Relaxed structures: Cs2Rb2HgBi2

In Cs2Rb2HgBi2, one Bi atom in 8 was replaced by Sn or Te. All runs used one cell of 28 atoms, in which the atoms and the lattice relaxed.

Cs2Rb2HgBi2 (R-3m), relaxed in r2SCAN (our DFT code):
{"group": "R-3m", "cell": {"a": 6.436, "c": 32.372}, "sites": [["Bi", "6c", 0, 0, 0.085], ["Cs", "6c", 0, 0, 0.2058], ["Hg", "3a", 0, 0, 0], ["Rb", "6c", 0, 0, 0.3786]]}

Sn substituting for Bi in Cs2Rb2HgBi2 (R-3m), 1 in 8, spin-polarized, relaxed in r2SCAN (our DFT code):
{"group": "R3m", "cell": {"a": 12.857, "c": 32.44}, "sites": [["Bi", "3a", 0, 0, 0.9156], ["Bi", "9b", 0.0005, 0.5002, 0.0848], ["Bi", "9b", 0.1669, 0.3338, 0.2486], ["Cs", "3a", 0, 0, 0.2069], ["Cs", "3a", 0, 0, 0.7937], ["Cs", "9b", 0.0002, 0.5001, 0.7948], ["Cs", "9b", 0.1676, 0.3352, 0.5391], ["Hg", "3a", 0, 0, 0.0011], ["Hg", "9b", 0.0001, 0.5001, 0], ["Rb", "3a", 0, 0, 0.3786], ["Rb", "3a", 0, 0, 0.6205], ["Rb", "9b", 0.0015, 0.5008, 0.6223], ["Rb", "9b", 0.0022, 0.5011, 0.377], ["Sn", "3a", 0, 0, 0.084]]}

Sn substituting for Bi in Cs2Rb2HgBi2 (R-3m), 1 in 8, spin-polarized, relaxed in PBEsol (our DFT code):
{"group": "R3m", "cell": {"a": 12.685, "c": 31.901}, "sites": [["Bi", "3a", 0, 0, 0.9145], ["Bi", "9b", 0.0006, 0.5003, 0.0858], ["Bi", "9b", 0.1668, 0.3336, 0.2476], ["Cs", "3a", 0, 0, 0.207], ["Cs", "3a", 0, 0, 0.7931], ["Cs", "9b", 0.0009, 0.5005, 0.7943], ["Cs", "9b", 0.1676, 0.3352, 0.5394], ["Hg", "3a", 0, 0, 0.0013], ["Hg", "9b", 0, 0.5, 0], ["Rb", "3a", 0, 0, 0.38], ["Rb", "3a", 0, 0, 0.6192], ["Rb", "9b", 0.0012, 0.5006, 0.3784], ["Rb", "9b", 0.0017, 0.5008, 0.6211], ["Sn", "3a", 0, 0, 0.0851]]}

Sn substituting for Bi in Cs2Rb2HgBi2 (R-3m), 1 in 8, spin-polarized, relaxed in r2SCAN+D3(BJ)-ATM (our DFT code):
{"group": "R3m", "cell": {"a": 12.728, "c": 32.285}, "sites": [["Bi", "3a", 0, 0, 0.9154], ["Bi", "9b", 0.0005, 0.5003, 0.085], ["Bi", "9b", 0.1669, 0.3338, 0.2484], ["Cs", "3a", 0, 0, 0.2065], ["Cs", "3a", 0, 0, 0.7941], ["Cs", "9b", 0.0004, 0.5002, 0.7951], ["Cs", "9b", 0.1676, 0.3351, 0.5387], ["Hg", "3a", 0, 0, 0.0012], ["Hg", "9b", 0.0001, 0.5001, 0], ["Rb", "3a", 0, 0, 0.3779], ["Rb", "3a", 0, 0, 0.6213], ["Rb", "9b", 0.0014, 0.5007, 0.623], ["Rb", "9b", 0.002, 0.501, 0.3763], ["Sn", "3a", 0, 0, 0.0842]]}

Sn substituting for Bi in Cs2Rb2HgBi2 (R-3m), 1 in 8, spin-polarized, relaxed in HSE06 (VASP):
{"group": "R3m", "cell": {"a": 12.966, "c": 32.371}, "sites": [["Bi", "3a", 0, 0, 0.0849], ["Bi", "9b", 0.0003, 0.5002, 0.0851], ["Bi", "9b", 0.1668, 0.3336, 0.2481], ["Cs", "3a", 0, 0, 0.2069], ["Cs", "3a", 0, 0, 0.7921], ["Cs", "9b", 0.0006, 0.5003, 0.206], ["Cs", "9b", 0.0021, 0.501, 0.7932], ["Hg", "3a", 0, 0, 0.9991], ["Hg", "9b", 0.1667, 0.3334, 0.3333], ["Rb", "3a", 0, 0, 0.3832], ["Rb", "3a", 0, 0, 0.618], ["Rb", "9b", 0.1674, 0.3348, 0.7147], ["Rb", "9b", 0.1682, 0.3364, 0.953], ["Sn", "3a", 0, 0, 0.9152]]}

Te substituting for Bi in Cs2Rb2HgBi2 (R-3m), 1 in 8, relaxed in r2SCAN (our DFT code):
{"group": "R3m", "cell": {"a": 12.793, "c": 32.921}, "sites": [["Bi", "3a", 0, 0, 0.0848], ["Bi", "9b", 0.0024, 0.5012, 0.0843], ["Bi", "9b", 0.1671, 0.3343, 0.25], ["Cs", "3a", 0, 0, 0.2093], ["Cs", "3a", 0, 0, 0.7902], ["Cs", "9b", 0.1669, 0.3337, 0.1288], ["Cs", "9b", 0.1675, 0.3351, 0.5374], ["Hg", "3a", 0, 0, 0.9994], ["Hg", "9b", 0.1668, 0.3336, 0.3338], ["Rb", "3a", 0, 0, 0.3776], ["Rb", "3a", 0, 0, 0.622], ["Rb", "9b", 0.0014, 0.5007, 0.3812], ["Rb", "9b", 0.0065, 0.5032, 0.6202], ["Te", "3a", 0, 0, 0.9093]]}

Te substituting for Bi in Cs2Rb2HgBi2 (R-3m), 1 in 8, relaxed in PBEsol (our DFT code):
{"group": "R3m", "cell": {"a": 12.634, "c": 32.356}, "sites": [["Bi", "3a", 0, 0, 0.9159], ["Bi", "9b", 0.0003, 0.5002, 0.0843], ["Bi", "9b", 0.1677, 0.3354, 0.2479], ["Cs", "3a", 0, 0, 0.2096], ["Cs", "3a", 0, 0, 0.7912], ["Cs", "9b", 0.0018, 0.5009, 0.7954], ["Cs", "9b", 0.1668, 0.3337, 0.5383], ["Hg", "3a", 0, 0, 0.0016], ["Hg", "9b", 0.0005, 0.5002, 0.9994], ["Rb", "3a", 0, 0, 0.3796], ["Rb", "3a", 0, 0, 0.6206], ["Rb", "9b", 0.1679, 0.3358, 0.9513], ["Rb", "9b", 0.1686, 0.3372, 0.7138], ["Te", "3a", 0, 0, 0.0902]]}

Te substituting for Bi in Cs2Rb2HgBi2 (R-3m), 1 in 8, relaxed in r2SCAN+D3(BJ)-ATM (our DFT code):
{"group": "R3m", "cell": {"a": 12.658, "c": 32.762}, "sites": [["Bi", "3a", 0, 0, 0.9144], ["Bi", "9b", 0.0012, 0.5006, 0.0835], ["Bi", "9b", 0.168, 0.336, 0.2489], ["Cs", "3a", 0, 0, 0.2094], ["Cs", "3a", 0, 0, 0.7912], ["Cs", "9b", 0.0005, 0.5002, 0.204], ["Cs", "9b", 0.0015, 0.5008, 0.7964], ["Hg", "3a", 0, 0, 0.0001], ["Hg", "9b", 0, 0.5, 0.9995], ["Rb", "3a", 0, 0, 0.3772], ["Rb", "3a", 0, 0, 0.6233], ["Rb", "9b", 0.1673, 0.3346, 0.9528], ["Rb", "9b", 0.1703, 0.3406, 0.7126], ["Te", "3a", 0, 0, 0.0908]]}

Te substituting for Bi in Cs2Rb2HgBi2 (R-3m), 1 in 8, relaxed in HSE06 (VASP):
{"group": "R3m", "cell": {"a": 12.924, "c": 32.827}, "sites": [["Bi", "3a", 0, 0, 0.0833], ["Bi", "9b", 0.0016, 0.5008, 0.0848], ["Bi", "9b", 0.1668, 0.3335, 0.2496], ["Cs", "3a", 0, 0, 0.2098], ["Cs", "3a", 0, 0, 0.7898], ["Cs", "9b", 0.1667, 0.3335, 0.1274], ["Cs", "9b", 0.1674, 0.3347, 0.5386], ["Hg", "3a", 0, 0, 0.9984], ["Hg", "9b", 0.167, 0.3339, 0.3339], ["Rb", "3a", 0, 0, 0.3818], ["Rb", "3a", 0, 0, 0.6183], ["Rb", "9b", 0.0021, 0.501, 0.6175], ["Rb", "9b", 0.0025, 0.5012, 0.3843], ["Te", "3a", 0, 0, 0.9103]]}
